Relaxed structures: TaCo6Si6

Films of TaCo6Si6 with (10-11) faces were cut to different thicknesses. Each has the bulk's composition, and bare surfaces. Indices refer to the conventional cell of the ordered crystal (P6/mmm). The in-plane lattice was held at the bulk's, and all atoms relaxed.

TaCo6Si6 (P6/mmm), relaxed in PBEsol:
{"group": "P6/mmm", "cell": {"a": 4.812, "c": 7.421}, "sites": [["Co", "6i", 0, 0.5, 0.2494], ["Si", "2c", "1/3", "2/3", 0], ["Si", "2d", "1/3", "2/3", 0.5], ["Si", "2e", 0, 0, 0.3392], ["Ta", "1a", 0, 0, 0]]}

TaCo6Si6 (P6/mmm), relaxed in r2SCAN+rVV10:
{"group": "P6/mmm", "cell": {"a": 4.808, "c": 7.411}, "sites": [["Co", "6i", 0, 0.5, 0.2495], ["Si", "2c", "1/3", "2/3", 0], ["Si", "2d", "1/3", "2/3", 0.5], ["Si", "2e", 0, 0, 0.3394], ["Ta", "1a", 0, 0, 0]]}

The (10-11) surface of TaCo6Si6 (P6/mmm), 3.6 Å film, relaxed in r2SCAN:
13
Lattice="4.8203 0 0 -2.4101 8.5127 0 0 0 15.4647" pbc="T T F"
Si 2.41 3.302 5.607
Co 0 2.739 6.058
Si 0 0.871 7.105
Co -1.198 4.546 7.089
Co 1.198 4.546 7.089
Si 0 6.39 7.533
Ta 2.41 2.041 7.732
Si 2.41 6.205 7.932
Si 0 3.212 8.359
Co -1.212 8.049 8.375
Co 1.212 8.049 8.375
Co 0 1.344 9.407
Si 2.41 0.781 9.858

The (10-11) surface of TaCo6Si6 (P6/mmm), 3.6 Å film, relaxed in PBEsol:
13
Lattice="4.812 0 0 -2.406 8.5114 0 0 0 15.4647" pbc="T T F"
Si 2.406 3.297 5.606
Co 0 2.753 6.067
Si 0 0.872 7.087
Co -1.203 4.538 7.106
Co 1.203 4.538 7.106
Si 0 6.383 7.525
Ta 2.406 2.041 7.732
Si 2.406 6.21 7.939
Si 0 3.21 8.377
Co -1.203 8.055 8.359
Co 1.203 8.055 8.359
Co 0 1.329 9.397
Si 2.406 0.785 9.859

The (10-11) surface of TaCo6Si6 (P6/mmm), 3.6 Å film, relaxed in r2SCAN+rVV10:
13
Lattice="4.8086 0 0 -2.4043 8.5009 0 0 0 15.4647" pbc="T T F"
Si 2.404 3.293 5.603
Co 0 2.737 6.06
Si 0 0.867 7.099
Co -1.197 4.537 7.09
Co 1.197 4.537 7.09
Si 0 6.382 7.526
Ta 2.404 2.039 7.732
Si 2.404 6.196 7.939
Si 0 3.21 8.366
Co -1.208 8.041 8.375
Co 1.208 8.041 8.375
Co 0 1.34 9.405
Si 2.404 0.784 9.861

The (10-11) surface of TaCo6Si6 (P6/mmm), 7.3 Å film, relaxed in r2SCAN:
26
Lattice="4.8203 0 0 -2.4101 8.5127 0 0 0 19.0986" pbc="T T F"
Si 0 1.284 6.592
Si 2.41 4.244 6.606
Co 0 3.545 6.782
Si 0 5.908 6.969
Co -1.116 8 6.981
Co 1.116 8 6.981
Ta 2.41 1.998 7.749
Si 2.41 6.533 8.053
Co -1.188 4.617 8.638
Co 1.188 4.617 8.638
Co 0 0.3 8.806
Si 0 2.657 8.887
Si 0 8.355 9.036
Si 0 6.282 10.063
Si 2.41 3.467 10.211
Co 2.41 5.824 10.293
Co 1.222 1.507 10.461
Co 3.598 1.507 10.461
Si 2.41 8.104 11.045
Ta 0 4.126 11.349
Si 2.41 0.216 12.129
Co -1.116 6.637 12.118
Co 1.116 6.637 12.118
Co 2.41 2.579 12.317
Si 0 1.881 12.492
Si 2.41 4.84 12.506

The (10-11) surface of TaCo6Si6 (P6/mmm), 7.3 Å film, relaxed in PBEsol:
26
Lattice="4.812 0 0 -2.406 8.5114 0 0 0 19.0986" pbc="T T F"
Si 0 1.302 6.575
Si 2.406 4.253 6.61
Co 0 3.556 6.79
Si 0 5.923 6.983
Co -1.119 8.007 6.979
Co 1.119 8.007 6.979
Ta 2.406 1.993 7.745
Si 2.406 6.551 8.092
Co -1.187 4.624 8.645
Co 1.187 4.624 8.645
Co 0 0.32 8.79
Si 0 2.668 8.89
Si 0 8.354 9.036
Si 0 6.28 10.063
Si 2.406 3.455 10.208
Co 2.406 5.803 10.308
Co 1.219 1.499 10.453
Co 3.593 1.499 10.453
Si 2.406 8.083 11.007
Ta 0 4.13 11.353
Si 2.406 0.2 12.116
Co -1.119 6.628 12.12
Co 1.119 6.628 12.12
Co 2.406 2.567 12.309
Si 0 1.87 12.489
Si 2.406 4.821 12.523

The (10-11) surface of TaCo6Si6 (P6/mmm), 7.3 Å film, relaxed in r2SCAN+rVV10:
26
Lattice="4.8086 0 0 -2.4043 8.5009 0 0 0 19.0986" pbc="T T F"
Si 0 1.285 6.588
Si 2.404 4.24 6.605
Co 0 3.542 6.784
Si 0 5.9 6.97
Co -1.113 7.991 6.983
Co 1.113 7.991 6.983
Ta 2.404 1.997 7.754
Si 2.404 6.527 8.06
Co -1.185 4.611 8.639
Co 1.185 4.611 8.639
Co 0 0.303 8.804
Si 0 2.655 8.889
Si 0 8.345 9.04
Si 0 6.272 10.059
Si 2.404 3.461 10.21
Co 2.404 5.813 10.294
Co 1.219 1.504 10.459
Co 3.589 1.504 10.459
Si 2.404 8.09 11.038
Ta 0 4.119 11.345
Si 2.404 0.215 12.129
Co -1.113 6.625 12.116
Co 1.113 6.625 12.116
Co 2.404 2.574 12.314
Si 0 1.875 12.494
Si 2.404 4.83 12.511

The (10-11) surface of TaCo6Si6 (P6/mmm), 10.9 Å film, relaxed in r2SCAN:
39
Lattice="4.8203 0 0 -2.4101 8.5127 0 0 0 22.7324" pbc="T T F"
Si 0 1.294 6.535
Si 2.41 4.251 6.626
Co 0 3.556 6.785
Si 0 5.904 6.994
Co -1.113 7.994 6.97
Co 1.113 7.994 6.97
Ta 2.41 1.991 7.746
Si 2.41 6.552 8.112
Co -1.192 4.633 8.648
Co 1.192 4.633 8.648
Co 0 0.372 8.714
Si 0 2.68 8.887
Si 0 8.348 9.03
Si 0 6.272 10.127
Si 2.41 3.422 10.205
Co 2.41 5.75 10.388
Co 1.207 1.476 10.454
Co 3.613 1.476 10.454
Si 2.41 8.017 10.816
Ta 0 4.083 11.366
Si 2.41 0.148 11.917
Co 2.41 2.415 12.344
Co -1.207 6.689 12.279
Co 1.207 6.689 12.279
Si 2.41 4.743 12.528
Si 0 1.894 12.605
Si 2.41 8.331 13.703
Si 0 5.485 13.845
Co 0 7.793 14.018
Co 1.192 3.532 14.084
Co 3.628 3.532 14.084
Si 2.41 1.614 14.621
Ta 2.41 6.175 14.986
Si 0 2.261 15.738
Co 1.113 0.172 15.762
Co 3.707 0.172 15.762
Co 0 4.61 15.947
Si 2.41 3.914 16.106
Si 0 6.871 16.197

The (10-11) surface of TaCo6Si6 (P6/mmm), 10.9 Å film, relaxed in PBEsol:
39
Lattice="4.812 0 0 -2.406 8.5114 0 0 0 22.7324" pbc="T T F"
Si 0 1.318 6.529
Si 2.406 4.268 6.633
Co 0 3.573 6.795
Si 0 5.927 7.009
Co -1.117 8.004 6.975
Co 1.117 8.004 6.975
Ta 2.406 1.992 7.742
Si 2.406 6.576 8.155
Co 0 0.397 8.708
Co -1.19 4.646 8.656
Co 1.19 4.646 8.656
Si 0 2.696 8.893
Si 0 8.354 9.032
Si 0 6.272 10.127
Si 2.406 3.422 10.2
Co 2.406 5.747 10.399
Co 1.204 1.476 10.453
Co 3.608 1.476 10.453
Si 2.406 8.01 10.801
Ta 0 4.082 11.366
Si 2.406 0.154 11.932
Co 2.406 2.417 12.333
Co -1.204 6.688 12.279
Co 1.204 6.688 12.279
Si 2.406 4.742 12.533
Si 0 1.893 12.605
Si 2.406 8.322 13.701
Si 0 5.468 13.839
Co 0 7.767 14.024
Co 1.19 3.518 14.076
Co 3.622 3.518 14.076
Si 2.406 1.588 14.577
Ta 2.406 6.172 14.99
Si 0 2.237 15.723
Co 1.117 0.16 15.758
Co 3.695 0.16 15.758
Co 0 4.591 15.938
Si 2.406 3.896 16.099
Si 0 6.846 16.203

The (10-11) surface of TaCo6Si6 (P6/mmm), 10.9 Å film, relaxed in r2SCAN+rVV10:
39
Lattice="4.8086 0 0 -2.4043 8.5009 0 0 0 22.7324" pbc="T T F"
Si 0 1.299 6.535
Si 2.404 4.253 6.629
Co 0 3.555 6.792
Si 0 5.9 6.998
Co -1.111 7.988 6.976
Co 1.111 7.988 6.976
Ta 2.404 1.994 7.752
Si 2.404 6.55 8.126
Co 0 0.38 8.716
Co -1.189 4.631 8.654
Co 1.189 4.631 8.654
Si 0 2.682 8.894
Si 0 8.341 9.036
Si 0 6.265 10.129
Si 2.404 3.418 10.205
Co 2.404 5.742 10.392
Co 1.204 1.475 10.456
Co 3.604 1.475 10.456
Si 2.404 8.006 10.813
Ta 0 4.077 11.366
Si 2.404 0.148 11.919
Co 2.404 2.412 12.341
Co -1.204 6.679 12.277
Co 1.204 6.679 12.277
Si 2.404 4.736 12.527
Si 0 1.889 12.604
Si 2.404 8.314 13.697
Si 0 5.472 13.838
Co 0 7.775 14.017
Co 1.189 3.523 14.078
Co 3.619 3.523 14.078
Si 2.404 1.604 14.607
Ta 2.404 6.16 14.98
Si 0 2.254 15.734
Co 1.111 0.167 15.757
Co 3.697 0.167 15.757
Co 0 4.599 15.94
Si 2.404 3.901 16.103
Si 0 6.855 16.197
